Crystal record: In5GaSb3As3 (Cm)

In5GaSb3As3 was built from In5GaP3As3 (Cm; itself made from InP by substitution) by replacing P by Sb.

Method
We optimised the atoms and lattice with plane-wave PBEsol in VASP, keeping the symmetry. For comparison we relaxed it with the machine-learned potential PET-MAD-S 1.6.

Computing times, on virtual CPUs of a shared server
Method | k-points | One run
PBEsol (VASP) | 7×7×3 | not given
rSCAN (GPAW) | 7×7×3 | 46 min on 8 CPUs
PET-MAD-S 1.6 | n/a | under 1 s on 1 CPU
One run is the wall time to compute the 12-atom cell from scratch, at fixed geometry with those k-points, plus any analysis of its bands, orbitals and charges, which differs between methods.

Structure
The crystal is monoclinic (Cm). Its primitive cell in POSCAR format:
In5GaSb3As3
1.0
7.2819 -2.2058 0.0025
7.2819 2.2058 0.0025
-5.2918 0 11.3113
Sb Ga As In
3 1 3 5
Direct
0.1693 0.1693 0.9593
0.5019 0.5019 0.136
0.8326 0.8326 0.7798
0.0031 0.0031 0.4981
0.4985 0.4985 0.6016
0.8411 0.8411 0.3138
0.159 0.159 0.4608
0.996 0.996 0.9996
0.6738 0.6738 0.3507
0.336 0.336 0.6473
0.6549 0.6549 0.8143
0.3338 0.3338 0.1886

Ga has 4 As at 2.50 to 2.57 Å.

Properties
Property | PBEsol | PET-MAD-S 1.6
Formation energy (eV/atom) | −0.116 | −0.278
Volume per atom (Å³) | 30.29 | 30.52
Bulk modulus (GPa) | n/a | 49

It has no band gap in PBEsol.

Stability
At 0 K, PET-MAD-S 1.6 finds no imaginary vibration in a supercell of 48 atoms.